Relaxed structures: TiNbAlC

Films of TiNbAlC with (11-20) faces were cut to different thicknesses. Each has the bulk's composition, and bare surfaces. The in-plane lattice was held at the bulk's, and all atoms relaxed.

TiNbAlC (P-6m2), relaxed in PBE (GPAW):
{"group": "P-6m2", "cell": {"a": 3.076, "c": 13.902}, "sites": [["Al", "1d", "1/3", "2/3", 0.5], ["Al", "1e", "2/3", "1/3", 0], ["C", "2g", 0, 0, 0.2552], ["Nb", "2h", "1/3", "2/3", 0.163], ["Ti", "2i", "2/3", "1/3", 0.337]]}

The (11-20) surface of TiNbAlC (P-6m2), 4.6 Å film, relaxed in PBE (GPAW):
24
Lattice="13.9021 0 0 0 5.3286 0 0 0 16.0773" pbc="T T F"
C 3.556 2.636 6.531
C 10.346 2.636 6.531
Al 6.951 0.672 6.638
Ti 4.657 4.325 6.614
Ti 9.245 4.325 6.614
Nb 2.282 1.048 6.666
Nb 11.62 1.048 6.666
Al 0 4.583 6.654
C 3.553 0.013 8.039
C 10.349 0.013 8.039
Ti 4.724 1.745 8.039
Ti 9.178 1.745 8.039
Al 0 1.961 8.039
Al 6.951 3.471 8.039
Nb 2.313 3.561 8.039
Nb 11.589 3.561 8.039
Al 6.951 0.672 9.439
Nb 2.282 1.048 9.411
Nb 11.62 1.048 9.411
Al 0 4.583 9.423
C 3.556 2.636 9.546
C 10.346 2.636 9.546
Ti 4.657 4.325 9.464
Ti 9.245 4.325 9.464

The (11-20) surface of TiNbAlC (P-6m2), 6.2 Å film, relaxed in PBE (GPAW):
32
Lattice="13.9021 0 0 0 5.3286 0 0 0 17.6159" pbc="T T F"
Nb 2.331 1.017 6.546
Nb 11.571 1.017 6.546
Ti 4.592 4.369 6.524
Ti 9.31 4.369 6.524
C 3.541 2.646 6.55
C 10.361 2.646 6.55
Al 0 4.648 6.82
Al 6.951 0.622 6.909
Al 0 1.865 7.885
Al 6.951 3.421 7.898
C 3.511 0.013 7.99
C 10.391 0.013 7.99
Nb 2.285 3.555 8.046
Nb 11.617 3.555 8.046
Ti 4.674 1.771 8.086
Ti 9.228 1.771 8.086
Ti 4.674 4.436 9.53
Ti 9.228 4.436 9.53
Nb 2.285 0.891 9.569
Nb 11.617 0.891 9.569
C 3.511 2.678 9.625
C 10.391 2.678 9.625
Al 6.951 0.757 9.718
Al 0 4.529 9.731
Al 6.951 3.286 10.707
Al 0 1.984 10.796
Ti 4.592 1.705 11.092
Ti 9.31 1.705 11.092
Nb 2.331 3.681 11.07
Nb 11.571 3.681 11.07
C 3.541 5.31 11.066
C 10.361 5.31 11.066

The (11-20) surface of TiNbAlC (P-6m2), 7.7 Å film, relaxed in PBE (GPAW):
40
Lattice="13.9021 0 0 0 5.3286 0 0 0 19.1546" pbc="T T F"
C 3.521 2.647 6.518
C 10.381 2.647 6.518
Nb 2.305 0.993 6.552
Nb 11.597 0.993 6.552
Ti 4.602 4.37 6.559
Ti 9.3 4.37 6.559
Al 0 4.609 6.69
Al 6.951 0.683 6.857
Al 0 1.822 7.946
C 3.502 0.016 8.005
C 10.4 0.016 8.005
Ti 4.657 1.768 8.012
Ti 9.245 1.768 8.012
Al 6.951 3.462 8.028
Nb 2.269 3.557 7.983
Nb 11.634 3.557 7.983
Nb 2.264 0.898 9.577
Al 6.951 0.919 9.577
Nb 11.638 0.898 9.577
C 3.507 2.677 9.577
C 10.395 2.677 9.577
Al 0 4.373 9.577
Ti 4.631 4.458 9.577
Ti 9.271 4.458 9.577
C 3.502 0.016 11.149
C 10.4 0.016 11.149
Ti 4.657 1.768 11.143
Ti 9.245 1.768 11.143
Al 6.951 3.462 11.127
Al 0 1.822 11.209
Nb 2.269 3.557 11.172
Nb 11.634 3.557 11.172
Al 6.951 0.683 12.297
Al 0 4.609 12.465
Nb 2.305 0.993 12.602
Nb 11.597 0.993 12.602
C 3.521 2.647 12.637
C 10.381 2.647 12.637
Ti 4.602 4.37 12.596
Ti 9.3 4.37 12.596
